Relaxed structures: Pt6PdSn

One point defect at a time was put into Pt6PdSn: Sn-on-Pd antisite; Sn vacancy; Sn-on-Pt antisite (next to 4 Pd and 8 Pt). The perfect cell has 32 atoms. Its lattice was held, and the atoms relaxed.

Pt6PdSn (P4/mmm), relaxed in r2SCAN+D3(BJ)+SOC:
{"group": "P4/mmm", "cell": {"a": 3.972, "c": 7.846}, "sites": [["Pd", "1a", 0, 0, 0], ["Pt", "1c", 0.5, 0.5, 0], ["Pt", "1d", 0.5, 0.5, 0.5], ["Pt", "4i", 0, 0.5, 0.2477], ["Sn", "1b", 0, 0, 0.5]]}

A neutral Sn-on-Pd antisite in Pt6PdSn (P4/mmm), 32-atom cell, relaxed in r2SCAN:
{"group": "I4/mmm", "cell": {"a": 7.989, "c": 15.752}, "sites": [["Pd", "2b", 0, 0, 0.5], ["Pd", "4c", 0, 0.5, 0], ["Pt", "8f", 0.25, 0.25, 0.25], ["Pt", "8h", 0.2497, 0.2497, 0.5], ["Pt", "16n", 0, 0.2498, 0.3762], ["Pt", "16n", 0, 0.2509, 0.1248], ["Sn", "2a", 0, 0, 0], ["Sn", "4d", 0, 0.5, 0.25], ["Sn", "4e", 0, 0, 0.2518]]}

A neutral Sn-on-Pd antisite in Pt6PdSn (P4/mmm), 32-atom cell, relaxed in PBEsol:
{"group": "I4/mmm", "cell": {"a": 7.937, "c": 15.699}, "sites": [["Pd", "2b", 0, 0, 0.5], ["Pd", "4c", 0, 0.5, 0], ["Pt", "8f", 0.25, 0.25, 0.25], ["Pt", "8h", 0.249, 0.249, 0.5], ["Pt", "16n", 0, 0.2496, 0.3766], ["Pt", "16n", 0, 0.2515, 0.1244], ["Sn", "2a", 0, 0, 0], ["Sn", "4d", 0, 0.5, 0.25], ["Sn", "4e", 0, 0, 0.2512]]}

A neutral Sn-on-Pd antisite in Pt6PdSn (P4/mmm), 32-atom cell, relaxed in r2SCAN+D3(BJ)+SOC:
{"group": "I4/mmm", "cell": {"a": 7.944, "c": 15.692}, "sites": [["Pd", "2b", 0, 0, 0.5], ["Pd", "4c", 0, 0.5, 0], ["Pt", "8f", 0.25, 0.25, 0.25], ["Pt", "8h", 0.2493, 0.2493, 0.5], ["Pt", "16n", 0, 0.2497, 0.3764], ["Pt", "16n", 0, 0.2511, 0.1245], ["Sn", "2a", 0, 0, 0], ["Sn", "4d", 0, 0.5, 0.25], ["Sn", "4e", 0, 0, 0.2516]]}

A neutral Sn vacancy in Pt6PdSn (P4/mmm), 32-atom cell, relaxed in r2SCAN:
{"group": "I4/mmm", "cell": {"a": 7.989, "c": 15.752}, "sites": [["Pd", "4d", 0, 0.5, 0.25], ["Pd", "4e", 0, 0, 0.2517], ["Pt", "8f", 0.25, 0.25, 0.25], ["Pt", "8h", 0.2398, 0.2398, 0], ["Pt", "16n", 0, 0.2431, 0.1248], ["Pt", "16n", 0, 0.2525, 0.376], ["Sn", "2b", 0, 0, 0.5], ["Sn", "4c", 0, 0.5, 0]]}

A neutral Sn vacancy in Pt6PdSn (P4/mmm), 32-atom cell, relaxed in PBEsol:
{"group": "I4/mmm", "cell": {"a": 7.937, "c": 15.699}, "sites": [["Pd", "4d", 0, 0.5, 0.25], ["Pd", "4e", 0, 0, 0.2515], ["Pt", "8f", 0.25, 0.25, 0.25], ["Pt", "8h", 0.24, 0.24, 0], ["Pt", "16n", 0, 0.2434, 0.1252], ["Pt", "16n", 0, 0.2524, 0.3754], ["Sn", "2b", 0, 0, 0.5], ["Sn", "4c", 0, 0.5, 0]]}

A neutral Sn vacancy in Pt6PdSn (P4/mmm), 32-atom cell, relaxed in r2SCAN+D3(BJ)+SOC:
{"group": "I4/mmm", "cell": {"a": 7.944, "c": 15.692}, "sites": [["Pd", "4d", 0, 0.5, 0.25], ["Pd", "4e", 0, 0, 0.2515], ["Pt", "8f", 0.25, 0.25, 0.25], ["Pt", "8h", 0.2397, 0.2397, 0], ["Pt", "16n", 0, 0.2433, 0.1249], ["Pt", "16n", 0, 0.2523, 0.3758], ["Sn", "2b", 0, 0, 0.5], ["Sn", "4c", 0, 0.5, 0]]}

A neutral Sn-on-Pt antisite (next to 4 Pd and 8 Pt) in Pt6PdSn (P4/mmm), 32-atom cell, relaxed in r2SCAN:
{"group": "I4/mmm", "cell": {"a": 7.989, "c": 15.752}, "sites": [["Pd", "8h", 0.2488, 0.2488, 0.5], ["Pt", "2a", 0, 0, 0], ["Pt", "4c", 0, 0.5, 0], ["Pt", "4d", 0, 0.5, 0.25], ["Pt", "4e", 0, 0, 0.249], ["Pt", "16n", 0, 0.2493, 0.1231], ["Pt", "16n", 0, 0.2519, 0.3748], ["Sn", "2b", 0, 0, 0.5], ["Sn", "8f", 0.25, 0.25, 0.25]]}

A neutral Sn-on-Pt antisite (next to 4 Pd and 8 Pt) in Pt6PdSn (P4/mmm), 32-atom cell, relaxed in PBEsol:
{"group": "I4/mmm", "cell": {"a": 7.937, "c": 15.699}, "sites": [["Pd", "8h", 0.2494, 0.2494, 0.5], ["Pt", "2a", 0, 0, 0], ["Pt", "4c", 0, 0.5, 0], ["Pt", "4d", 0, 0.5, 0.25], ["Pt", "4e", 0, 0, 0.2494], ["Pt", "16n", 0, 0.2491, 0.1228], ["Pt", "16n", 0, 0.2523, 0.3753], ["Sn", "2b", 0, 0, 0.5], ["Sn", "8f", 0.25, 0.25, 0.25]]}

A neutral Sn-on-Pt antisite (next to 4 Pd and 8 Pt) in Pt6PdSn (P4/mmm), 32-atom cell, relaxed in r2SCAN+D3(BJ)+SOC:
{"group": "I4/mmm", "cell": {"a": 7.944, "c": 15.692}, "sites": [["Pd", "8h", 0.2492, 0.2492, 0.5], ["Pt", "2a", 0, 0, 0], ["Pt", "4c", 0, 0.5, 0], ["Pt", "4d", 0, 0.5, 0.25], ["Pt", "4e", 0, 0, 0.2494], ["Pt", "16n", 0, 0.2493, 0.1232], ["Pt", "16n", 0, 0.252, 0.3751], ["Sn", "2b", 0, 0, 0.5], ["Sn", "8f", 0.25, 0.25, 0.25]]}
